Relaxed structures: SrSiV2O8

In SrSiV2O8, a fraction x of the V atoms was replaced by Bi. Every composition used one cell of 12 atoms with 2 of these sites, and the atoms and the lattice relaxed.

SrSiV2O8 (P-3), relaxed in WC (GPAW):
{"group": "P-3", "cell": {"a": 5.304, "c": 6.57}, "sites": [["O", "2d", "1/3", "2/3", 0.0099], ["O", "6g", 0.1485, 0.3073, 0.3364], ["Si", "1b", 0, 0, 0.5], ["Sr", "1a", 0, 0, 0], ["V", "2d", "1/3", "2/3", 0.2599]]}

SrSiV2O8 (P-3), relaxed in GAM (VASP):
{"group": "P-3", "cell": {"a": 5.337, "c": 6.71}, "sites": [["O", "2d", "1/3", "2/3", 0.0187], ["O", "6g", 0.1485, 0.3063, 0.3397], ["Si", "1b", 0, 0, 0.5], ["Sr", "1a", 0, 0, 0], ["V", "2d", "1/3", "2/3", 0.2649]]}

SrSiVBiO8 (P3), unstable to distortion according to a learned potential, relaxed in WC (GPAW):
{"group": "P3", "cell": {"a": 5.126, "c": 6.995}, "sites": [["Bi", "1b", "1/3", "2/3", 0.2904], ["O", "1b", "1/3", "2/3", 0.0098], ["O", "1c", "2/3", "1/3", 0.9542], ["O", "3d", 0.2814, 0.0207, 0.3499], ["O", "3d", 0.3018, 0.2573, 0.6612], ["Si", "1a", 0, 0, 0.5081], ["Sr", "1a", 0, 0, 0.9836], ["V", "1c", "2/3", "1/3", 0.7206]]}

SrSiVBiO8 (P3), unstable to distortion according to a learned potential, relaxed in GAM (VASP):
{"group": "P3", "cell": {"a": 5.266, "c": 7.137}, "sites": [["Bi", "1b", "1/3", "2/3", 0.2908], ["O", "1b", "1/3", "2/3", 0.0143], ["O", "1c", "2/3", "1/3", 0.9503], ["O", "3d", 0.2638, 0.0012, 0.3521], ["O", "3d", 0.303, 0.2371, 0.6593], ["Si", "1a", 0, 0, 0.508], ["Sr", "1a", 0, 0, 0.9818], ["V", "1c", "2/3", "1/3", 0.7204]]}

SrSiVBiO8 (P3), unstable to distortion according to a learned potential, relaxed in r2SCAN (VASP):
{"group": "P3", "cell": {"a": 5.118, "c": 7.041}, "sites": [["Bi", "1b", "1/3", "2/3", 0.2915], ["O", "1b", "1/3", "2/3", 0.0121], ["O", "1c", "2/3", "1/3", 0.9513], ["O", "3d", 0.2811, 0.02, 0.3529], ["O", "3d", 0.3011, 0.2576, 0.6589], ["Si", "1a", 0, 0, 0.508], ["Sr", "1a", 0, 0, 0.9837], ["V", "1c", "2/3", "1/3", 0.7178]]}

SrSiVBiO8 (P3), unstable to distortion according to a learned potential, relaxed in HSE06 (VASP):
{"group": "P3", "cell": {"a": 5.139, "c": 7.108}, "sites": [["Bi", "1b", "1/3", "2/3", 0.2916], ["O", "1b", "1/3", "2/3", 0.0172], ["O", "1c", "2/3", "1/3", 0.9453], ["O", "3d", 0.2755, 0.0087, 0.356], ["O", "3d", 0.3029, 0.2494, 0.6584], ["Si", "1a", 0, 0, 0.5079], ["Sr", "1a", 0, 0, 0.9781], ["V", "1c", "2/3", "1/3", 0.7167]]}

SrSiBi2O8 (P-3), unstable to distortion according to a learned potential, relaxed in WC (GPAW):
{"group": "P-3", "cell": {"a": 5.151, "c": 7.169}, "sites": [["Bi", "2d", "1/3", "2/3", 0.3029], ["O", "2d", "1/3", "2/3", 0.0298], ["O", "6g", 0.0366, 0.742, 0.6484], ["Si", "1b", 0, 0, 0.5], ["Sr", "1a", 0, 0, 0]]}

SrSiBi2O8 (P-3), unstable to distortion according to a learned potential, relaxed in GAM (VASP):
{"group": "P-3", "cell": {"a": 5.353, "c": 7.234}, "sites": [["Bi", "2d", "1/3", "2/3", 0.2943], ["O", "2d", "1/3", "2/3", 0.0223], ["O", "6g", 0.0087, 0.7388, 0.6504], ["Si", "1b", 0, 0, 0.5], ["Sr", "1a", 0, 0, 0]]}

SrSiBi2O8 (P-3), unstable to distortion according to a learned potential, relaxed in r2SCAN (VASP):
{"group": "P-3", "cell": {"a": 5.167, "c": 7.179}, "sites": [["Bi", "2d", "1/3", "2/3", 0.3012], ["O", "2d", "1/3", "2/3", 0.0277], ["O", "6g", 0.032, 0.7414, 0.6472], ["Si", "1b", 0, 0, 0.5], ["Sr", "1a", 0, 0, 0]]}

SrSiBi2O8 (P-3), unstable to distortion according to a learned potential, relaxed in HSE06 (VASP):
{"group": "P-3", "cell": {"a": 5.154, "c": 7.323}, "sites": [["Bi", "2d", "1/3", "2/3", 0.3031], ["O", "2d", "1/3", "2/3", 0.0372], ["O", "6g", 0.0248, 0.7365, 0.6438], ["Si", "1b", 0, 0, 0.5], ["Sr", "1a", 0, 0, 0]]}
